Crystal record: KNaAl2Te4 (I422)

The starting structure is that of KInTe2 (I4/mcm), with In replaced by Al and half of the K replaced by Na in one ordered arrangement.

Our DFT code relaxed the cell in PBEsol, with our DFT code's soft PAW datasets, plane waves to 420 eV, Gaussian smearing of 0.02 eV. That geometry also served for G0W0@PBE (VASP). A copy was also relaxed with the machine-learned potential PET-OMAD-S.

Computing times, on virtual CPUs of a shared Intel Xeon (Granite Rapids) server
Method | k-points | One run
PBEsol (our DFT code) | 5×5×5 | 58 s on 1 CPU
r2SCAN (our DFT code) | 5×5×5 | 46 s on 1 CPU
PBE0@PBE (GPAW) | 3×3×3 | not given
G0W0@PBE (VASP) | 2×2×2 | not given
PET-OMAD-S | n/a | under 1 s on 1 CPU
One run is the wall time to compute the 8-atom cell from scratch, at fixed geometry with those k-points, plus any analysis of its bands, orbitals and charges, which differs between methods.

The G0W0@PBE k-mesh misses a band edge, which was reached by a step of 0.11 eV along the PBEsol bands. Spin-orbit coupling is left out of the properties listed below, though the crystal holds Te.

The crystal is tetragonal (I422). Its primitive cell in extended XYZ format, in Å:
8
Lattice="3.4217 -4.1582 4.1582 3.4217 4.1582 -4.1582 -3.4217 4.1582 4.1582" pbc="T T T"
Na 3.422 0 0
Al 0 0 4.158
Al 0 4.158 0
K 0 0 0
Te 1.711 5.587 -1.429
Te 1.711 -1.429 2.729
Te 1.711 1.429 5.587
Te 1.711 2.729 1.429

Band gap (eV): PBEsol gives 1.44, G0W0@PBE gives 2.43
Formation energy (eV/atom): PBEsol gives −0.702, PET-OMAD-S gives −0.697
Volume per atom (Å³): PBEsol gives 29.58, PET-OMAD-S gives 29.59
Mean static permittivity: PBEsol gives 15.6
Bulk modulus (GPa): PBEsol gives 23, PET-OMAD-S gives 22
Harmonic-mean electron mass (m_e): PBEsol gives 0.303

In PBEsol the gap is indirect; the valence edge is mainly Te p; the conduction edge is mainly Al s and Te p. r2SCAN in our DFT code disagrees on the formation energy, giving −0.888 eV/atom.

At 0 K, PBEsol finds no imaginary vibration at the zone centre.